Relaxed structures: ZnInF5

One point defect at a time was put into ZnInF5: F vacancy (site 3 of 3); In-on-Zn antisite; He interstitial. The perfect cell has 28 atoms. Its lattice was held, and the atoms relaxed.

ZnInF5 (C2/c), relaxed in r2SCAN:
{"group": "C2/c", "cell": {"a": 8.702, "b": 6.498, "c": 7.307, "beta": 114.04}, "sites": [["F", "4e", 0, 0.1175, 0.25], ["F", "8f", 0.0164, 0.3145, 0.9616], ["F", "8f", 0.2463, 0.0428, 0.6337], ["In", "4e", 0, 0.4494, 0.25], ["Zn", "4a", 0, 0, 0]]}

ZnInF5 (C2/c), relaxed in PBEsol:
{"group": "C2/c", "cell": {"a": 8.72, "b": 6.506, "c": 7.333, "beta": 114.13}, "sites": [["F", "4e", 0, 0.1175, 0.25], ["F", "8f", 0.0162, 0.3142, 0.9623], ["F", "8f", 0.2465, 0.0419, 0.6336], ["In", "4e", 0, 0.4503, 0.25], ["Zn", "4a", 0, 0, 0]]}

A neutral F vacancy (site 3 of 3) in ZnInF5 (C2/c), 28-atom cell, spin-polarized, relaxed in r2SCAN:
27
Lattice="0 -6.4975 0 -1.3703 3.2488 -6.6733 8.702 0 0.0049" pbc="T T T"
Zn 7.313 -3.23 -6.649
F 2.717 -2.068 -6.517
F 6.957 1.292 -6.293
F 0.336 -3.479 -5.774
F 4.665 -0.36 -5.637
F 2.116 0.74 -5.098
In 2.19 -3.588 -5.05
In 6.584 -0.326 -4.98
F 6.671 -2.532 -4.855
F 4.091 -3.651 -4.391
F -0.312 -0.315 -4.081
F 1.889 -1.969 -3.712
F 6.092 1.195 -3.522
Zn 5.664 -3.271 -3.392
Zn 1.522 0.005 -3.352
F 1.239 -4.443 -3.195
F 5.671 -1.286 -2.962
F 3.335 0.388 -2.592
In 0.692 -2.904 -1.711
F 5.307 -3.934 -1.617
F 0.876 -0.665 -1.615
In 5.108 0.329 -1.649
F 2.625 -3.079 -1.015
F 6.948 0.313 -0.828
F 4.571 -1.231 -0.293
F 0.207 -4.422 -0.126
Zn 4.333 -3.268 -0.011

A neutral F vacancy (site 3 of 3) in ZnInF5 (C2/c), 28-atom cell, spin-polarized, relaxed in PBEsol:
27
Lattice="0 -6.5062 0 -1.3658 3.2531 -6.6918 8.7195 0 -0.0045" pbc="T T T"
Zn 7.311 -3.246 -6.674
Zn 3.029 -0.004 -6.689
F 2.741 -2.054 -6.536
F 6.973 1.269 -6.359
F 0.357 -3.508 -5.878
F 4.676 -0.376 -5.617
In 2.184 -3.571 -5.073
F 2.14 0.756 -5.104
In 6.605 -0.33 -5
F 6.726 -2.554 -4.847
F 4.08 -3.66 -4.388
F -0.292 -0.314 -4.137
F 1.882 -1.969 -3.709
F 6.099 1.198 -3.54
Zn 5.656 -3.268 -3.405
Zn 1.517 0.023 -3.366
F 1.163 -4.43 -3.228
F 5.684 -1.285 -2.978
F 3.31 0.411 -2.569
In 0.777 -2.91 -1.675
F 0.801 -0.673 -1.66
In 5.109 0.338 -1.662
F 5.393 -3.927 -1.609
F 2.724 -3.116 -1.043
F 6.937 0.3 -0.81
F 4.58 -1.221 -0.29
F 0.178 -4.444 -0.143

A neutral In-on-Zn antisite in ZnInF5 (C2/c), 28-atom cell, relaxed in r2SCAN:
{"group": "P-1", "cell": {"a": 6.498, "b": 7.548, "c": 8.702, "alpha": 100.49, "beta": 90.0, "gamma": 115.5}, "sites": [["F", "2i", 0.0131, 0.2769, 0.103], ["F", "2i", 0.0485, 0.457, 0.7074], ["F", "2i", 0.1311, 0.1268, 0.8081], ["F", "2i", 0.1695, 0.9643, 0.455], ["F", "2i", 0.1916, 0.3364, 0.4024], ["F", "2i", 0.3038, 0.6591, 0.0815], ["F", "2i", 0.335, 0.0405, 0.0488], ["F", "2i", 0.3762, 0.8862, 0.688], ["F", "2i", 0.4544, 0.5268, 0.78], ["F", "2i", 0.4799, 0.7352, 0.4063], ["In", "1a", 0, 0, 0], ["In", "2i", 0.18, 0.2478, 0.61], ["In", "2i", 0.326, 0.7361, 0.8668], ["Zn", "1f", 0.5, 0, 0.5], ["Zn", "2i", 0.25, 0.5145, 0.2524]]}

A neutral In-on-Zn antisite in ZnInF5 (C2/c), 28-atom cell, relaxed in PBEsol:
{"group": "P-1", "cell": {"a": 6.506, "b": 7.565, "c": 8.72, "alpha": 100.38, "beta": 90.0, "gamma": 115.47}, "sites": [["F", "2i", 0.0129, 0.276, 0.1045], ["F", "2i", 0.0484, 0.4575, 0.7075], ["F", "2i", 0.1297, 0.1268, 0.8082], ["F", "2i", 0.1699, 0.9649, 0.4559], ["F", "2i", 0.1943, 0.3381, 0.4032], ["F", "2i", 0.3013, 0.6577, 0.0806], ["F", "2i", 0.3353, 0.0409, 0.0484], ["F", "2i", 0.3769, 0.8848, 0.6875], ["F", "2i", 0.4536, 0.525, 0.7802], ["F", "2i", 0.4802, 0.7364, 0.4046], ["In", "1a", 0, 0, 0], ["In", "2i", 0.1792, 0.2477, 0.6101], ["In", "2i", 0.3264, 0.7352, 0.8662], ["Zn", "1f", 0.5, 0, 0.5], ["Zn", "2i", 0.2502, 0.5145, 0.2522]]}

A neutral He interstitial in ZnInF5 (C2/c), 28-atom cell, relaxed in r2SCAN:
29
Lattice="0 -6.4975 0 -1.3703 3.2488 -6.6733 8.702 0 0.0049" pbc="T T T"
Zn 2.981 0.005 -6.666
F 2.771 -2.038 -6.415
F 7.092 1.214 -6.382
F 0.471 -3.434 -5.952
F 4.727 -0.267 -5.775
In 2.252 -3.567 -5.012
F 6.608 -2.507 -4.988
In 6.578 -0.341 -4.99
F 2.203 0.775 -5.005
F 4.103 -3.507 -4.229
F -0.266 -0.322 -4.21
He -0.675 2.062 -4.24
F 1.726 -2.055 -3.601
F 6.012 1.175 -3.575
Zn 5.836 -3.252 -3.315
Zn 1.492 -0.011 -3.333
F 5.587 -1.228 -3.068
F 1.3 -4.457 -3.034
F 7.563 -2.99 -2.368
F 3.233 0.208 -2.434
F 5.065 -4.01 -1.668
In 0.744 -2.924 -1.651
F 0.701 -0.776 -1.69
In 5.091 0.322 -1.662
F 2.6 -2.948 -0.867
F 6.958 0.297 -0.89
F 0.24 -4.446 -0.237
F 4.633 -1.209 -0.237
Zn 0.003 -6.492 -0.009

A neutral He interstitial in ZnInF5 (C2/c), 28-atom cell, relaxed in PBEsol:
29
Lattice="0 -6.5062 0 -1.3658 3.2531 -6.6918 8.7195 0 -0.0045" pbc="T T T"
Zn 2.993 0.006 -6.689
F 2.787 -2.035 -6.442
F 7.118 1.217 -6.414
F 0.475 -3.439 -5.971
F 4.741 -0.269 -5.799
In 2.259 -3.569 -5.032
F 6.624 -2.51 -5.01
In 6.595 -0.339 -5.014
F 2.216 0.775 -5.021
He -0.668 -4.441 -4.246
F 4.111 -3.505 -4.244
F -0.265 -0.322 -4.224
F 1.729 -2.058 -3.611
F 6.023 1.178 -3.59
Zn 5.85 -3.255 -3.332
Zn 1.496 -0.012 -3.345
F 5.614 -1.228 -3.086
F 1.317 -4.467 -3.044
F 7.582 -2.996 -2.384
F 3.243 0.203 -2.447
F 5.076 -4.014 -1.678
In 0.748 -2.931 -1.657
F 0.706 -0.775 -1.694
In 5.103 0.32 -1.671
F 2.605 -2.952 -0.872
F 6.972 0.296 -0.901
F 0.24 -4.454 -0.235
F 4.642 -1.214 -0.239
Zn 0.001 -6.501 -0.008
